Orthorhombic AuCuNiSn from first principles

AuCuNiSn was built from AgCuNiSn (Pmn21; itself made from Ag3Sn by substitution) by replacing Ag by Au.

Method
GPAW relaxed the cell in PBE, with GPAW's PBE PAW data sets, plane waves to 600 eV, Gaussian smearing of 0.1 eV. A copy was also relaxed with the machine-learned potential MACE-MPA-0 and rev-vdW-DF2 (VASP).

Computing times, on virtual CPUs of a shared server
Method | k-points | One run
PBE (GPAW) | 8×8×6 | 3.9 min on 8 CPUs
rev-vdW-DF2 (VASP) | 8×8×6 | not given
MS2 (GPAW) | 8×8×6 | 8.7 min on 8 CPUs
MACE-MPA-0 | n/a | under 1 s on 1 CPU
One run is the wall time to compute the 8-atom cell from scratch, at fixed geometry with those k-points, plus any analysis of its bands, orbitals and charges, which differs between methods.

The density of states is a broadened average over interpolated bands, and can be 20% or more from the value at the Fermi level itself. The properties listed below are for a state with no moment on Ni.

Structure
The crystal is orthorhombic, Pmn21 (No. 31), with a = 4.434 Å, b = 4.760 Å, c = 5.910 Å. Its sites are Ni 2a (0, 0.174, 0.254); Cu 2a (0, 0.168, 0.747); Au 2a (0, 0.686, 0.498); Sn 2a (0, 0.700, 0.001).

Stability
At 0 K, MACE-MPA-0 finds no imaginary vibration in a supercell of 64 atoms.

Properties
Formation energy (eV/atom): PBE gives −0.060, MACE-MPA-0 gives −0.062, rev-vdW-DF2 gives −0.072
Volume per atom (Å³): PBE gives 15.59, MACE-MPA-0 gives 15.46, rev-vdW-DF2 gives 15.23
Bulk modulus (GPa): MACE-MPA-0 gives 121
Density of states at E_F (states/eV per atom): PBE gives 0.46, rev-vdW-DF2 gives 0.44

It has no band gap in PBE.